Relaxed structures: PbSe

In PbSe, one Pb atom in 16 was replaced by Zn, Pd or Hf. All runs used one cell of 32 atoms, in which the atoms and the lattice relaxed.

Zn substituting for Pb in PbSe (Fm-3m), 1 in 16, relaxed in r2SCAN (our DFT code):
{"group": "R3m", "cell": {"a": 17.419, "c": 10.776}, "sites": [["Pb", "9b", 0.0827, 0.1655, 0.0434], ["Pb", "9b", 0.1684, 0.3368, 0.716], ["Pb", "9b", 0.1712, 0.0856, 0.7148], ["Pb", "18c", 0.0868, 0.4182, 0.0402], ["Se", "3a", 0, 0, 0.8689], ["Se", "9b", 0.0002, 0.5001, 0.8694], ["Se", "9b", 0.0779, 0.1558, 0.5257], ["Se", "9b", 0.1706, 0.0853, 0.1986], ["Se", "18c", 0.0826, 0.4155, 0.5367], ["Zn", "3a", 0, 0, 0.4795]]}

Zn substituting for Pb in PbSe (Fm-3m), 1 in 16, relaxed in PBEsol (our DFT code):
{"group": "R3m", "cell": {"a": 17.22, "c": 10.609}, "sites": [["Pb", "9b", 0.0826, 0.1652, 0.7922], ["Pb", "9b", 0.1686, 0.3373, 0.4653], ["Pb", "9b", 0.1707, 0.0854, 0.4624], ["Pb", "18c", 0.0861, 0.4178, 0.789], ["Se", "3a", 0, 0, 0.6199], ["Se", "9b", 0.0004, 0.5002, 0.6214], ["Se", "9b", 0.0785, 0.157, 0.2788], ["Se", "9b", 0.169, 0.0845, 0.9516], ["Se", "18c", 0.0825, 0.4155, 0.2884], ["Zn", "3a", 0, 0, 0.2279]]}

Zn substituting for Pb in PbSe (Fm-3m), 1 in 16, relaxed in r2SCAN+rVV10 (our DFT code):
{"group": "R3m", "cell": {"a": 17.314, "c": 10.682}, "sites": [["Pb", "9b", 0.0826, 0.1652, 0.0427], ["Pb", "9b", 0.1687, 0.3373, 0.7154], ["Pb", "9b", 0.1708, 0.0854, 0.7129], ["Pb", "18c", 0.0863, 0.418, 0.0393], ["Se", "3a", 0, 0, 0.8697], ["Se", "9b", 0.0003, 0.5002, 0.8708], ["Se", "9b", 0.078, 0.156, 0.5267], ["Se", "9b", 0.1692, 0.0846, 0.2009], ["Se", "18c", 0.0827, 0.4156, 0.5377], ["Zn", "3a", 0, 0, 0.4739]]}

Pd substituting for Pb in PbSe (Fm-3m), 1 in 16, spin-polarized, relaxed in r2SCAN (our DFT code):
{"group": "Im-3m", "cell": {"a": 12.259}, "sites": [["Pb", "6b", 0, 0, 0.5], ["Pb", "24h", 0, 0.2479, 0.2479], ["Pd", "2a", 0, 0, 0], ["Se", "8c", 0.25, 0.25, 0.25], ["Se", "12d", 0, 0.25, 0.5], ["Se", "12e", 0, 0, 0.2302]]}

Pd substituting for Pb in PbSe (Fm-3m), 1 in 16, spin-polarized, relaxed in PBEsol (our DFT code) (doubtful):
{"group": "Im-3m", "cell": {"a": 12.096}, "sites": [["Pb", "6b", 0, 0, 0.5], ["Pb", "24h", 0, 0.2483, 0.2483], ["Pd", "2a", 0, 0, 0], ["Se", "8c", 0.25, 0.25, 0.25], ["Se", "12d", 0, 0.25, 0.5], ["Se", "12e", 0, 0, 0.2252]]}

Pd substituting for Pb in PbSe (Fm-3m), 1 in 16, spin-polarized, relaxed in r2SCAN+rVV10 (our DFT code):
{"group": "Im-3m", "cell": {"a": 12.183}, "sites": [["Pb", "6b", 0, 0, 0.5], ["Pb", "24h", 0, 0.248, 0.248], ["Pd", "2a", 0, 0, 0], ["Se", "8c", 0.25, 0.25, 0.25], ["Se", "12d", 0, 0.25, 0.5], ["Se", "12e", 0, 0, 0.2301]]}

Hf substituting for Pb in PbSe (Fm-3m), 1 in 16, relaxed in r2SCAN (our DFT code):
{"group": "Im-3m", "cell": {"a": 12.305}, "sites": [["Hf", "2a", 0, 0, 0], ["Pb", "6b", 0, 0, 0.5], ["Pb", "24h", 0, 0.2501, 0.2501], ["Se", "8c", 0.25, 0.25, 0.25], ["Se", "12d", 0, 0.25, 0.5], ["Se", "12e", 0, 0, 0.2224]]}

Hf substituting for Pb in PbSe (Fm-3m), 1 in 16, relaxed in PBEsol (our DFT code):
{"group": "Im-3m", "cell": {"a": 12.15}, "sites": [["Hf", "2a", 0, 0, 0], ["Pb", "6b", 0, 0, 0.5], ["Pb", "24h", 0, 0.25, 0.25], ["Se", "8c", 0.25, 0.25, 0.25], ["Se", "12d", 0, 0.25, 0.5], ["Se", "12e", 0, 0, 0.2239]]}

Hf substituting for Pb in PbSe (Fm-3m), 1 in 16, relaxed in LDA (VASP):
{"group": "Im-3m", "cell": {"a": 12.045}, "sites": [["Hf", "2a", 0, 0, 0], ["Pb", "6b", 0, 0, 0.5], ["Pb", "24h", 0, 0.25, 0.25], ["Se", "8c", 0.25, 0.25, 0.25], ["Se", "12d", 0, 0.25, 0.5], ["Se", "12e", 0, 0, 0.2243]]}

Hf substituting for Pb in PbSe (Fm-3m), 1 in 16, relaxed in r2SCAN+rVV10 (our DFT code):
{"group": "Im-3m", "cell": {"a": 12.229}, "sites": [["Hf", "2a", 0, 0, 0], ["Pb", "6b", 0, 0, 0.5], ["Pb", "24h", 0, 0.2501, 0.2501], ["Se", "8c", 0.25, 0.25, 0.25], ["Se", "12d", 0, 0.25, 0.5], ["Se", "12e", 0, 0, 0.2233]]}
